MgRhCu2 (P4/mmm)

The starting structure is a calculated one from the Alexandria database (agm003177764).

Method
The geometry is from r2SCAN (our DFT code, 500 eV cutoff) under symmetry constraints. Values from PBEsol (our DFT code) follow a separate relaxation.

Computing times, on virtual CPUs of a shared AMD EPYC server
Method | k-points | One run
r2SCAN (our DFT code) | 11×11×10 | 30 s on 1 CPU
PBEsol (our DFT code) | 11×11×10 | 26 s on 1 CPU
SCAN (VASP) | 11×11×10 | not given
TM (VASP) | 11×11×10 | not given
HSE06 (our DFT code) | 9×9×8 | 36 s on 4 CPUs
HISS (our DFT code) | 9×9×8 | 34 s on 4 CPUs
RPA@r2SCAN (VASP) | n/a | not given
One run is the wall time to compute the 4-atom cell from scratch, at fixed geometry with those k-points, plus any analysis of its bands, orbitals and charges, which differs between methods. The RPA's time for a cell covers about twenty starts of its program, on the primitive cell and several k-meshes, which count as one run.

The plasma energy is the unscreened one, from the bands' slopes on the Fermi surface, which was sampled on a fine grid of its own, and not on the k-mesh. It is not the plasmon's energy, which is shifted by transitions between bands. Among metals that have been measured, Drude fits to optical data mostly come within 10% of such values for simple and noble metals. They are up to about 40% lower for transition metals and their compounds, and lower still for strongly correlated ones. The mean over directions is a root mean square. The resistivity is only the part that phonons cause in a perfect, ordered crystal, by the Boltzmann equation with harmonic phonons and no thermal expansion. In tests, half of 74 compounds measured 1.1 to 2 times r2SCAN's value, or 1.2 to 2.1 times PBEsol's, in part from their defects. A quarter measured more, carbides often several times as much, and a few about a third less than was computed. The mean over directions is the inverse of the mean conductivity, and is near a polycrystal's value.

Structure
Tetragonal, P4/mmm (No. 123), with a = 3.698 Å, c = 3.868 Å
Mg 1a (0, 0, 0)
Cu 2e (0, 1/2, 1/2)
Rh 1c (1/2, 1/2, 0)

Stability
At 0 K, r2SCAN finds no imaginary vibration in a supercell of 256 atoms. The RPA's numerical error is about 5 meV per atom in a crystal with a clear gap and 15 in one without, or at times three times that, so it doesn't resolve smaller differences. In RPA@r2SCAN (VASP), at the r2SCAN geometry, this crystal's formation energy from the elements is −0.193 eV/atom.

Properties
Formation energy (eV/atom): r2SCAN gives −0.187, PBEsol gives −0.163
Volume per atom (Å³): r2SCAN gives 13.23, PBEsol gives 13.09
Resistivity from phonons at 300 K (mean over directions), in μΩ cm: r2SCAN gives 8.29, PBEsol gives 7.66
Drude plasma energy (mean over directions), in eV: r2SCAN gives 5.59, PBEsol gives 5.50

It has no band gap in r2SCAN. It has none in HSE06 or HISS either.